Hexagonal Ti3Co3Si2Ge from first principles

This crystal was modelled from TiCoSi (P-62m) by replacing 33.3% of the Si by Ge in an ordered pattern.

Method
The geometry is from PBE (our DFT code, 420 eV cutoff) under symmetry constraints. Values from the machine-learned potential MACE-MPA-0 follow a separate relaxation.

Computing times, on virtual CPUs of a shared Intel Xeon (Granite Rapids) server
Method | k-points | One run
PBE (our DFT code) | 6×6×9 | 2.5 min on 2 CPUs
TPSS (VASP) | 6×6×9 | not given
MACE-MPA-0 | n/a | under 1 s on 1 CPU
One run is the wall time to compute the 9-atom cell from scratch, at fixed geometry with those k-points, plus any analysis of its bands, orbitals and charges, which differs between methods.

The density of states is a broadened average over interpolated bands, and can be 20% or more from the value at the Fermi level itself. The spins were started parallel, and another order may lie lower.

Structure
The crystal is hexagonal (P-6). Its primitive cell in POSCAR format:
Ti3Co3Si2Ge
1.0
6.0924 0 0
-3.0462 5.2761 0
0 0 3.701
Ge Si Ti Co
1 2 3 3
Direct
0.6667 0.3333 0
0.3333 0.6667 0
0 0 0.5
0.5678 0.5743 0.5
0.4257 0.9936 0.5
0.0064 0.4322 0.5
0.7555 0.9909 0
0.2353 0.2445 0
0.0091 0.7647 0

Properties
Property | PBE | MACE-MPA-0
Formation energy (eV/atom) | −0.733 | −0.733
Spin moment per atom (μB) | 0.04 | n/a
Volume per atom (Å³) | 13.22 | 13.23
Bulk modulus (GPa) | n/a | 186
Density of states within 0.4 eV of E_F (states/eV per atom) | 0.77 | n/a

It has no band gap in PBE, and the states at the Fermi level are mainly Co d and Ti d.

Stability
At 0 K, MACE-MPA-0 finds it unstable, with imaginary vibration in a supercell of 72 atoms (down to 75i cm⁻¹). Its PBE energy of mixing from TiCoSi and TiCoGe in the P-62m structure is −7 meV/atom.